Relaxed structures: CrCl3

Sheets with different numbers of (0001) layers were taken from layered CrCl3, stacked as in the bulk. Each sheet stands free in vacuum, and its atoms and in-plane lattice relaxed.

CrCl3 (R-3), spin-polarized, relaxed in LDA (SIESTA):
{"group": "R-3", "cell": {"a": 5.809, "c": 16.386}, "sites": [["Cl", "18f", 0.001, 0.3494, 0.4201], ["Cr", "6c", 0, 0, 0.1664]]}

A sheet of CrCl3 (R-3), 1 layer, spin-polarized, relaxed in r2SCAN+rVV10 (our DFT code):
8
Lattice="5.9669 0 0 -2.9835 5.1675 0 0 0 15.6874" pbc="T T F"
Cl 1.926 0.109 6.508
Cl 4.909 1.613 6.508
Cl 2.115 3.445 6.508
Cr 0 0 7.844
Cr 2.983 1.723 7.844
Cl 4.041 0.109 9.179
Cl 1.058 1.613 9.179
Cl 3.852 3.445 9.179

A sheet of CrCl3 (R-3), 1 layer, spin-polarized, relaxed in rVV10 (our DFT code):
8
Lattice="6.0195 0 0 -3.0097 5.213 0 0 0 15.6874" pbc="T T F"
Cl 1.943 0.109 6.495
Cl 4.953 1.628 6.495
Cl 2.133 3.475 6.495
Cr 0 0 7.844
Cr 3.01 1.738 7.844
Cl 4.076 0.109 9.193
Cl 1.066 1.628 9.193
Cl 3.887 3.475 9.193

A sheet of CrCl3 (R-3), 1 layer, spin-polarized, relaxed in LDA (SIESTA):
8
Lattice="5.7923 0 0 -2.8962 5.0163 0 0 0 15.6874" pbc="T T F"
Cl 1.885 0.08 6.53
Cl 4.781 1.592 6.53
Cl 2.023 3.344 6.53
Cr 0 0 7.844
Cr 2.896 1.672 7.844
Cl 3.908 0.08 9.158
Cl 1.012 1.592 9.158
Cl 3.769 3.344 9.158

A sheet of CrCl3 (R-3), 2 layers, spin-polarized, relaxed in r2SCAN+rVV10 (our DFT code):
16
Lattice="5.9633 0 0 -2.9816 5.1644 0 0 0 21.3842" pbc="T T F"
Cl 1.926 0.109 6.473
Cl 4.906 1.613 6.473
Cl 2.114 3.442 6.473
Cr 0 0 7.808
Cr 2.982 1.721 7.81
Cl 4.037 0.102 9.142
Cl 1.052 1.617 9.142
Cl 3.857 3.445 9.142
Cl -1.052 1.825 12.243
Cl 1.927 3.341 12.243
Cl -0.875 5.162 12.243
Cr 2.982 1.721 13.574
Cr 0 3.443 13.576
Cl 3.85 0.001 14.911
Cl 1.058 1.83 14.911
Cl 4.038 3.333 14.911

A sheet of CrCl3 (R-3), 2 layers, spin-polarized, relaxed in rVV10 (our DFT code):
16
Lattice="6.0165 0 0 -3.0083 5.2105 0 0 0 21.3842" pbc="T T F"
Cl 1.944 0.11 6.482
Cl 4.95 1.628 6.482
Cl 2.131 3.472 6.482
Cr 0 0 7.83
Cr 3.008 1.737 7.833
Cl 4.071 0.099 9.176
Cl 1.059 1.635 9.176
Cl 3.895 3.476 9.176
Cl -1.059 1.839 12.208
Cl 1.945 3.374 12.208
Cl -0.887 5.208 12.208
Cr 3.008 1.737 13.551
Cr 0 3.474 13.554
Cl 3.885 0.001 14.902
Cl 1.067 1.845 14.902
Cl 4.073 3.364 14.902

A sheet of CrCl3 (R-3), 2 layers, spin-polarized, relaxed in LDA (SIESTA):
16
Lattice="5.8013 0 0 -2.9007 5.0241 0 0 0 21.3842" pbc="T T F"
Cl 1.887 0.085 6.65
Cl 4.785 1.592 6.65
Cl 2.031 3.348 6.65
Cr 0 0 7.962
Cr 2.901 1.675 7.966
Cl 3.913 0.073 9.272
Cl 1.007 1.599 9.272
Cl 3.781 3.352 9.272
Cl -1.007 1.751 12.112
Cl 1.888 3.276 12.112
Cl -0.881 5.021 12.112
Cr 2.901 1.675 13.418
Cr 0 3.349 13.422
Cl 3.771 0.002 14.735
Cl 1.017 1.758 14.735
Cl 3.914 3.265 14.735
